Crystal record: Hf3CoNi2Al3 (P-62m)

Hf3CoNi2Al3 was built from Zr3CoNi2Al3 (P-62m) by replacing Zr by Hf.

Method
The DFT code relaxed the cell in r2SCAN, with the DFT code's soft PAW datasets, plane waves to 500 eV, Gaussian smearing of 0.1 eV. A copy was also relaxed with the hybrid HSE06, PBEsol and the machine-learned potential SevenNet-0.

Computing times, on virtual CPUs of a shared AMD EPYC server
Method | k-points | One run
r2SCAN | 5×5×9 | 57 s on 1 CPU
PBEsol | 5×5×9 | 30 s on 1 CPU
r2SCAN (second run) | 5×5×9 | 42 s on 1 CPU
HISS | 5×5×9 | 54 s on 6 CPUs
HSE06 | 5×5×9 | 55 s on 6 CPUs
SevenNet-0 | n/a | under 1 s on 1 CPU
One run is the wall time to compute the 9-atom cell from scratch, at fixed geometry with those k-points, plus any analysis of its bands, orbitals and charges, which differs between methods.

r2SCAN: This metal's shear constants change too much with the k-mesh or smearing to give. The properties listed below are for a state with no moment on Co or Ni. HSE06 tends to make a metal's bands too wide and its moments too large, so a GGA is often nearer to measurement. The density of states is a broadened average over interpolated bands, and can be 20% or more from the value at the Fermi level itself.

Structure
{"space_group": "P-62m (No. 189)", "abc_angstrom": [6.776, 6.776, 3.478], "angles": [90, 90, 120], "sites": [["Al", "3g", 0, 0.7517, 0.5], ["Co", "1a", 0, 0, 0], ["Ni", "2d", 0.3333, 0.6667, 0.5], ["Hf", "3f", 0, 0.4086, 0]]}

Properties
Property | r2SCAN | HSE06 | PBEsol | SevenNet-0
Formation energy (eV/atom) | −0.605 | −0.562 | −0.615 | −0.635
Volume per atom (Å³) | 15.37 | 15.40 | 15.18 | 15.56
Bulk modulus (GPa) | 158 | n/a | 158 | 129
Density of states within 0.4 eV of E_F (states/eV per atom) | 0.58 | 0.44 | 0.64 | n/a

It has no band gap in r2SCAN. It has none in HISS or HSE06 either.

Stability
At 0 K, PBEsol finds no imaginary vibration at the zone centre.